Relaxed structures: RbMnVBr6

Films of RbMnVBr6 with (11-20) faces were cut to different thicknesses. Each has the bulk's composition, and bare surfaces. The in-plane lattice was held at the bulk's, and all atoms relaxed.

The (11-20) surface of RbMnVBr6 (P312), 6.7 Å film, spin-polarized, relaxed in r2SCAN:
18
Lattice="7.7403 0 0 0 11.7119 0 0 0 18.8681" pbc="T T F"
Br 2.151 3.538 6.362
Br 2.332 8.349 6.446
Br 1.279 11.556 7.662
Br 4.765 11.661 7.678
Mn 2.961 1.86 7.9
V 3.143 9.843 8.094
Rb 0.599 5.844 8.275
Br 5.243 8.284 8.529
Br 5.414 3.482 8.562
Br 2.497 2.428 10.339
Br 2.327 9.338 10.306
Rb 7.142 11.7 10.593
V 4.597 3.987 10.774
Mn 4.78 7.716 10.968
Br 6.461 5.7 11.206
Br 2.976 5.805 11.19
Br 5.409 2.493 12.422
Br 5.589 9.394 12.506

The (11-20) surface of RbMnVBr6 (P312), 6.7 Å film, spin-polarized, relaxed in PBEsol:
18
Lattice="7.6914 0 0 0 11.5277 0 0 0 18.8681" pbc="T T F"
Br 2.123 3.441 6.394
Br 2.271 8.242 6.487
Br 4.727 11.481 7.647
Br 1.295 11.394 7.748
Mn 2.976 1.845 7.948
V 3.128 9.694 8.123
Rb 0.686 5.722 8.319
Br 5.331 3.426 8.536
Br 5.169 8.157 8.51
Br 2.36 9.19 10.332
Br 2.523 2.393 10.358
Rb 7.005 11.486 10.549
V 4.563 3.931 10.745
Mn 4.716 7.608 10.92
Br 6.397 5.63 11.12
Br 2.965 5.717 11.221
Br 5.421 2.478 12.381
Br 5.568 9.205 12.474

The (11-20) surface of RbMnVBr6 (P312), 10.0 Å film, spin-polarized, relaxed in r2SCAN:
27
Lattice="7.7403 0 0 0 11.7119 0 0 0 22.1958" pbc="T T F"
Br 4.953 8.52 6.042
Br 1.953 3.758 6.339
Br 3.15 11.671 6.645
Rb 7.4 5.934 7.471
Mn 3.139 2.21 7.781
V 4.62 9.961 7.891
Br 6.313 11.627 8.17
Br 5.124 3.536 8.873
Br 2.699 9.413 9.348
Br 5.939 8.285 9.472
Br 2.215 1.978 10.154
Br 2.385 5.62 10.191
V 3.87 3.767 11.098
Mn 3.87 7.674 11.098
Rb 0 10.925 11.098
Br 5.525 1.978 12.042
Br 5.356 5.62 12.005
Br 1.801 8.285 12.724
Br 5.041 9.413 12.848
Br 2.617 3.536 13.323
Br 1.427 11.627 14.026
V 3.12 9.961 14.304
Mn 4.601 2.21 14.415
Rb 0.34 5.934 14.725
Br 4.59 11.671 15.551
Br 5.787 3.758 15.856
Br 2.788 8.52 16.153

The (11-20) surface of RbMnVBr6 (P312), 10.0 Å film, spin-polarized, relaxed in PBEsol:
27
Lattice="7.6914 0 0 0 11.5277 0 0 0 22.1958" pbc="T T F"
Br 4.934 8.445 6.105
Br 1.879 3.589 6.395
Br 3.126 11.473 6.731
Rb 7.477 5.717 7.793
Mn 3.132 2.17 7.855
V 4.596 9.826 7.947
Br 6.227 11.507 8.216
Br 5.047 3.523 8.843
Br 2.702 9.267 9.378
Br 5.892 8.213 9.485
Br 2.213 1.92 10.185
Br 2.345 5.565 10.258
V 3.846 3.677 11.098
Mn 3.846 7.543 11.098
Rb 0 10.798 11.098
Br 5.346 5.565 11.938
Br 5.478 1.92 12.011
Br 1.799 8.213 12.711
Br 4.989 9.267 12.818
Br 2.644 3.523 13.353
Br 1.464 11.507 13.98
V 3.096 9.826 14.249
Mn 4.559 2.17 14.341
Rb 0.215 5.717 14.403
Br 4.566 11.473 15.465
Br 5.812 3.589 15.801
Br 2.757 8.445 16.091

The (11-20) surface of RbMnVBr6 (P312), 13.3 Å film, spin-polarized, relaxed in r2SCAN:
36
Lattice="7.7403 0 0 0 11.7119 0 0 0 25.5236" pbc="T T F"
Br 1.714 3.659 6.446
Br 2.197 8.217 6.434
Br 1.092 11.572 7.242
Br 4.511 11.692 7.371
Mn 2.728 1.93 7.803
V 2.892 9.901 7.933
Rb 7.369 5.872 8.018
Br 4.89 3.428 8.783
Br 4.952 8.454 8.766
Rb 6.833 0.018 9.986
Br 1.918 9.572 10.126
Br 2.284 5.762 10.217
Br 2.008 2.084 10.273
V 3.759 3.841 11.03
Mn 3.872 7.737 11.083
Br 5.468 5.694 11.591
Br 5.242 2.09 12.143
Br 5.214 9.739 12.251
Br 2.527 3.883 13.272
Br 2.498 7.946 13.38
Br 2.272 11.55 13.933
Mn 3.869 1.881 14.441
V 3.981 9.697 14.493
Br 5.732 7.94 15.25
Br 5.456 11.618 15.307
Br 5.823 3.716 15.397
Rb 0.908 5.874 15.537
Br 2.85 9.284 16.741
Br 2.788 2.598 16.757
Rb 0.371 0.016 17.506
V 4.849 4.045 17.591
Mn 5.012 7.786 17.721
Br 3.229 5.836 18.152
Br 6.649 5.717 18.281
Br 5.544 2.361 19.09
Br 6.026 9.515 19.077

The (11-20) surface of RbMnVBr6 (P312), 13.3 Å film, spin-polarized, relaxed in PBEsol:
36
Lattice="7.6914 0 0 0 11.5277 0 0 0 25.5236" pbc="T T F"
Br 2.207 8.127 6.48
Br 1.708 3.583 6.551
Br 1.134 11.4 7.334
Br 4.491 11.514 7.439
Mn 2.738 1.913 7.918
V 2.899 9.749 8.003
Rb 7.299 5.684 8.163
Br 4.854 3.328 8.843
Br 4.888 8.32 8.814
Rb 6.803 0.049 10.029
Br 2.299 5.686 10.212
Br 1.929 9.431 10.162
Br 2 2.051 10.334
V 3.735 3.793 11.075
Mn 3.838 7.611 11.118
Br 5.416 5.626 11.636
Br 5.206 2.055 12.174
Br 5.156 9.596 12.229
Br 2.535 3.832 13.294
Br 2.486 7.818 13.35
Br 2.276 11.39 13.887
Mn 3.854 1.847 14.405
V 3.956 9.557 14.449
Br 5.691 7.815 15.189
Br 5.393 11.45 15.311
Br 5.763 3.667 15.361
Rb 0.889 5.813 15.495
Br 2.804 2.556 16.71
Br 2.837 9.092 16.681
Rb 0.392 11.448 17.361
V 4.792 3.985 17.521
Mn 4.954 7.676 17.605
Br 3.2 5.75 18.085
Br 6.557 5.637 18.189
Br 5.484 2.363 19.043
Br 5.983 9.346 18.973
